Relaxed structures: C11H17NO3

Hydrostatic pressure was applied to C11H17NO3. The atoms and the lattice relaxed at each pressure.

C11H17NO3 (P1), relaxed in rVV10 (our DFT code):
32
Lattice="5.733 -0.0986 0.0016 -1.8142 6.1547 -0.0302 -1.5354 -3.1088 7.5798" pbc="T T T"
H 0.192 1.224 0.157
H 2.883 2.125 0.634
N -1.214 4.7 0.589
C 3.221 4.744 0.609
C 3.175 1.072 0.754
H 2.267 0.484 0.939
H 3.818 1.004 1.643
O 2.659 4.466 1.838
C -0.874 4.29 1.882
H 0.149 4.095 2.179
H 0.62 1.637 2.597
C -2.001 4.215 2.637
C 1.207 1.456 3.507
H 2.13 2.042 3.455
H 1.459 0.391 3.557
H -2.225 3.959 3.662
H -1.498 1.297 3.884
O 0.216 3.29 4.625
C 0.404 1.865 4.729
C -0.931 1.114 4.805
H -0.736 0.037 4.879
H 1.405 -1.195 5.65
H -1.563 1.403 5.654
C 1.477 -2.274 5.851
O 1.254 1.562 5.867
H 4.195 -2.088 5.974
H -1.348 3.486 6.013
C 3.703 -1.783 6.905
H 3.519 -0.701 6.865
C 2.373 -2.525 7.079
C 0.744 2.078 7.115
H -0.245 1.639 7.339

C11H17NO3 (P1), at 2 GPa, relaxed in rVV10 (our DFT code):
32
Lattice="5.5022 -0.2458 -0.0252 -1.9038 5.9289 -0.0391 -1.4252 -2.951 7.4387" pbc="T T T"
H 0.223 1.249 0.305
H 2.634 1.984 0.603
N -1.285 4.442 0.585
C 2.934 4.42 0.601
C 2.973 0.95 0.742
H 2.094 0.323 0.912
H 3.604 0.917 1.638
O 2.383 4.228 1.846
C -0.941 4.061 1.884
H 0.076 3.824 2.166
H 0.533 1.443 2.45
C -2.051 4.087 2.663
H 2.028 1.928 3.285
C 1.127 1.317 3.364
H 1.415 0.266 3.456
H -1.556 1.216 3.662
H -2.266 3.895 3.703
O 0.185 3.175 4.477
C -1.036 1.038 4.609
C 0.32 1.746 4.57
H -0.872 -0.039 4.71
H -1.696 1.358 5.423
H 1.433 -1.092 5.512
C 1.489 -2.176 5.692
O 1.135 1.409 5.72
H -1.434 3.361 5.79
H -1.298 -1.819 5.976
C 3.665 -1.745 6.847
H -2.007 -0.419 6.818
C 2.323 -2.466 6.948
C 0.589 1.912 6.955
H -0.406 1.473 7.148

C11H17NO3 (P1), at 2 GPa, relaxed in BEEF-vdW (VASP):
32
Lattice="5.6686 -0.2313 -0.0355 -1.9374 6.1156 -0.0308 -1.4934 -3.0463 7.5843" pbc="T T T"
H 0.19 1.234 0.261
H 2.787 1.997 0.563
N -1.363 4.616 0.597
C 3.024 4.594 0.588
C 3.112 0.968 0.71
H 2.232 0.357 0.891
H 3.742 0.937 1.598
O 2.461 4.396 1.827
C -1.032 4.239 1.896
H -0.024 4.004 2.184
H 0.564 1.53 2.591
C -2.147 4.253 2.662
H 2.046 1.987 3.442
C 1.144 1.39 3.502
H 1.418 0.341 3.588
H -2.374 4.055 3.69
H -1.547 1.292 3.805
O 0.185 3.243 4.604
C -1.027 1.105 4.741
C 0.328 1.818 4.705
H -0.863 0.033 4.831
H 1.507 -1.207 5.619
H -1.675 1.418 5.556
C 1.544 -2.282 5.811
O 1.139 1.488 5.855
H -1.41 3.463 5.929
H 4.256 -2.161 6.052
C 3.73 -1.843 6.948
H 3.561 -0.77 6.894
C 2.387 -2.564 7.063
C 0.611 2.002 7.089
H -0.376 1.572 7.292

C11H17NO3 (P1), at 2 GPa, relaxed in r2SCAN+D3(BJ) (our DFT code):
32
Lattice="5.5263 -0.2162 -0.0008 -1.8806 5.9237 -0.0247 -1.4139 -2.9328 7.3519" pbc="T T T"
H 0.222 1.204 0.249
H 2.687 1.991 0.633
C 2.977 4.44 0.62
N -1.273 4.455 0.566
C 3.015 0.96 0.765
H 2.138 0.345 0.944
H 3.65 0.922 1.648
C -0.913 4.072 1.849
O 2.451 4.241 1.857
H 0.101 3.847 2.121
H 0.542 1.488 2.443
C -2.01 4.082 2.633
C 1.136 1.354 3.345
H 2.037 1.95 3.266
H 1.409 0.307 3.432
H -1.527 1.274 3.666
H -2.217 3.879 3.665
O 0.207 3.194 4.459
C -1.002 1.081 4.598
C 0.346 1.784 4.55
H -0.839 0.01 4.677
H -1.646 1.387 5.419
H 1.444 -1.083 5.473
C 1.504 -2.159 5.649
O 1.159 1.453 5.678
H 4.191 -2.049 5.846
H -1.385 3.373 5.779
H 3.52 -0.658 6.709
C 3.684 -1.732 6.754
C 2.351 -2.441 6.884
C 0.636 1.945 6.904
H -0.35 1.51 7.107

C11H17NO3 (P1), at 2 GPa, relaxed in HSE06+D3(BJ) (our DFT code):
32
Lattice="5.5277 -0.2196 -0.0069 -1.8831 5.9611 -0.034 -1.4219 -2.9649 7.3748" pbc="T T T"
H 0.226 1.207 0.249
H 2.708 1.99 0.617
N -1.28 4.486 0.566
C 2.975 4.471 0.601
C 3.028 0.958 0.749
H 2.146 0.349 0.924
H 3.657 0.915 1.635
C -0.936 4.105 1.849
O 2.442 4.267 1.822
H 0.074 3.876 2.135
H 0.532 1.5 2.461
C -2.041 4.112 2.614
H 2.03 1.943 3.286
H 1.387 0.305 3.442
C 1.123 1.355 3.362
H -2.258 3.906 3.643
H -1.532 1.273 3.685
O 0.199 3.186 4.473
C -1.004 1.083 4.615
C 0.339 1.787 4.567
H -0.842 0.013 4.698
H -1.648 1.39 5.436
H 1.459 -1.122 5.484
C 1.513 -2.197 5.662
O 1.144 1.459 5.687
H -1.382 3.386 5.789
H 4.196 -2.078 5.864
H -2.008 -0.473 6.733
C 3.684 -1.766 6.769
C 2.355 -2.477 6.896
C 0.635 1.952 6.903
H -0.353 1.524 7.11

C11H17NO3 (P1), at 4 GPa, relaxed in rVV10 (our DFT code):
32
Lattice="5.3717 -0.4701 0.0153 -2.0989 5.9384 -0.0208 -1.2115 -2.8172 7.205" pbc="T T T"
H 0.406 1.094 0.261
N -1.456 4.37 0.547
C 2.652 4.203 0.633
H 2.629 1.788 0.688
C 2.982 0.762 0.82
H 2.114 0.129 1.007
H 3.625 0.727 1.704
C -1.092 4.019 1.847
O 2.136 4.098 1.902
H -0.084 3.736 2.112
H 0.305 1.402 2.289
C -2.169 4.146 2.659
H 1.846 1.85 3.044
C 0.931 1.278 3.179
H 1.187 0.222 3.289
H 3.591 1.087 3.627
H -2.366 4.014 3.711
O 0.182 3.195 4.335
H -1.17 0.085 4.372
C 0.196 1.757 4.405
C -1.217 1.175 4.466
H 1.699 -1.063 5.375
H -1.781 1.418 5.371
C 1.706 -2.15 5.535
O 1.011 1.345 5.53
H -1.428 3.444 5.643
H -1.009 -1.588 5.714
C -1.478 -1.375 6.678
C 2.524 -2.511 6.779
H -1.596 -0.292 6.773
C 0.524 1.87 6.775
H -0.486 1.484 6.983

C11H17NO3 (P1), at 4 GPa, relaxed in BEEF-vdW (VASP):
32
Lattice="5.4936 -0.4484 -0.0102 -2.113 6.0474 -0.0153 -1.291 -2.8869 7.3602" pbc="T T T"
H 0.329 1.131 0.295
H 2.709 1.808 0.621
C 2.719 4.323 0.615
N -1.512 4.477 0.569
C 3.049 0.787 0.767
H 2.183 0.162 0.951
H 3.681 0.763 1.65
C -1.165 4.129 1.871
O 2.187 4.212 1.875
H -0.167 3.844 2.14
H 0.37 1.453 2.421
C -2.249 4.247 2.667
H 1.885 1.886 3.208
C 0.971 1.32 3.316
H 1.22 0.269 3.421
H 3.763 1.071 3.678
H -2.453 4.11 3.709
H -1.124 0.108 4.538
C 0.21 1.794 4.532
O 0.175 3.229 4.454
C -1.194 1.191 4.572
H -1.782 1.467 5.442
H 1.72 -1.142 5.471
C 1.717 -2.22 5.642
O 1.01 1.397 5.667
H -1.427 3.495 5.754
H -1.1 -1.712 5.903
C -1.601 -1.453 6.831
C 2.525 -2.572 6.895
H -1.726 -0.375 6.87
C 0.515 1.922 6.905
H -0.485 1.531 7.11

C11H17NO3 (P1), at 4 GPa, relaxed in r2SCAN+D3(BJ) (our DFT code):
32
Lattice="5.3641 -0.4915 0.0241 -2.1189 5.9474 -0.0138 -1.185 -2.7999 7.1177" pbc="T T T"
H 0.412 1.062 0.233
N -1.485 4.369 0.518
C 2.63 4.195 0.635
H 2.64 1.752 0.701
C 2.99 0.732 0.832
H 2.129 0.103 1.021
H 3.629 0.701 1.709
C -1.104 4.022 1.804
O 2.144 4.103 1.898
H -0.103 3.725 2.05
H 0.282 1.417 2.264
C -2.16 4.165 2.626
H 1.817 1.872 2.998
C 0.91 1.303 3.143
H 1.168 0.257 3.26
H 3.574 1.151 3.636
H -2.341 4.035 3.675
H -1.182 0.135 4.273
O 0.173 3.202 4.3
C -1.218 1.21 4.426
C 0.188 1.783 4.366
H 1.714 -1.084 5.33
H -1.758 1.406 5.347
C 1.727 -2.165 5.481
O 0.996 1.373 5.471
H -1.009 -1.57 5.619
H -1.416 3.432 5.605
C -1.454 -1.373 6.589
C 2.548 -2.521 6.711
H -1.566 -0.3 6.702
C 0.524 1.882 6.705
H -0.477 1.501 6.922
